Relaxed structures: AlBN2

One point defect at a time was put into strained AlBN2: B vacancy (site 2 of 2); B-on-Al antisite (site 2 of 2). The perfect cell has 32 atoms. Its lattice was held, and the atoms relaxed.

A neutral B vacancy (site 2 of 2) in AlBN2 (P3m1), under -2% of biaxial strain in the (0001) plane (on the ordered crystal's own axes), 32-atom cell, spin-polarized, relaxed in PBEsol (Quantum ESPRESSO):
{"group": "P3m1", "cell": {"a": 5.57, "c": 9.42}, "sites": [["Al", "1a", 0, 0, 0.0142], ["Al", "1c", "2/3", "1/3", 0.7309], ["Al", "3d", 0.1662, 0.3325, 0.7365], ["Al", "3d", 0.5029, 0.0059, 0.0142], ["B", "1a", 0, 0, 0.4786], ["B", "3d", 0.0092, 0.5046, 0.4775], ["B", "3d", 0.1684, 0.3368, 0.2524], ["N", "1a", 0, 0, 0.3136], ["N", "1a", 0, 0, 0.819], ["N", "1c", "2/3", "1/3", 0.0956], ["N", "1c", "2/3", "1/3", 0.5224], ["N", "3d", 0.0578, 0.5289, 0.318], ["N", "3d", 0.1654, 0.3307, 0.5357], ["N", "3d", 0.1671, 0.3342, 0.0937], ["N", "3d", 0.5006, 0.0013, 0.8152]]}

A neutral B-on-Al antisite (site 2 of 2) in AlBN2 (P3m1), under -2% of biaxial strain in the (0001) plane (on the ordered crystal's own axes), 32-atom cell, relaxed in PBEsol (Quantum ESPRESSO):
{"group": "P3m1", "cell": {"a": 5.57, "c": 9.42}, "sites": [["Al", "1c", "2/3", "1/3", 0.7311], ["Al", "3d", 0.1626, 0.3252, 0.7416], ["Al", "3d", 0.5008, 0.0017, 0.0117], ["B", "1a", 0, 0, 0.0256], ["B", "1a", 0, 0, 0.4784], ["B", "1c", "2/3", "1/3", 0.2545], ["B", "3d", 0.1629, 0.3259, 0.2522], ["B", "3d", 0.5001, 0.0001, 0.4772], ["N", "1a", 0, 0, 0.312], ["N", "1a", 0, 0, 0.8445], ["N", "1c", "2/3", "1/3", 0.0944], ["N", "1c", "2/3", "1/3", 0.5301], ["N", "3d", 0.0013, 0.5007, 0.3098], ["N", "3d", 0.1518, 0.3036, 0.0868], ["N", "3d", 0.1651, 0.3302, 0.535], ["N", "3d", 0.5011, 0.0022, 0.8157]]}
